Computed properties of CuPdAu7 (P-31m)

CuPdAu7 was derived from Pd2Au7 (P-31m) by replacing 50% of the Pd by Cu in an ordered pattern, then rearranging the Cu and Pd atoms into a pattern of space group P-31m.

Method
Structure relaxed by r2SCAN in the program VASP. Relaxed separately: the machine-learned potential PET-OMAD-S.

Computing times, on virtual CPUs of a shared Intel Xeon server
Method | k-points | One run
r2SCAN (VASP) | 7×7×2 | not given
r2SCAN (GPAW) | 7×7×2 | 4.8 min on 8 CPUs
TM (VASP) | 7×7×2 | not given
PET-OMAD-S | n/a | under 1 s on 1 CPU
One run is the wall time to compute the 18-atom cell from scratch, at fixed geometry with those k-points, plus any analysis of its bands, orbitals and charges, which differs between methods.

The density of states is a broadened average over interpolated bands, and can be 20% or more from the value at the Fermi level itself.

Structure
{"space_group": "P-31m (No. 162)", "abc_angstrom": [4.999, 4.999, 13.882], "angles": [90, 90, 120], "sites": [["Cu", "2c", 0.3333, 0.6667, 0], ["Pd", "2d", 0.3333, 0.6667, 0.5], ["Au", "1a", 0, 0, 0], ["Au", "1b", 0, 0, 0.5], ["Au", "6k", 0, 0.3416, 0.1582], ["Au", "6k", 0, 0.6648, 0.333]]}

Properties
Property | Method and value
Formation energy (eV/atom) | r2SCAN gives −0.034, PET-OMAD-S gives −0.030
Volume per atom (Å³) | r2SCAN gives 16.69, PET-OMAD-S gives 16.12
Bulk modulus (GPa) | PET-OMAD-S gives 166
Density of states within 0.4 eV of E_F (states/eV per atom) | r2SCAN gives 0.33

It has no band gap in r2SCAN, and the states at the Fermi level are mainly Au d and Pd d.

Stability
At 0 K, PET-OMAD-S finds no imaginary vibration in a supercell of 72 atoms. In r2SCAN another ordering, of space group P312, lies 8 meV/atom lower.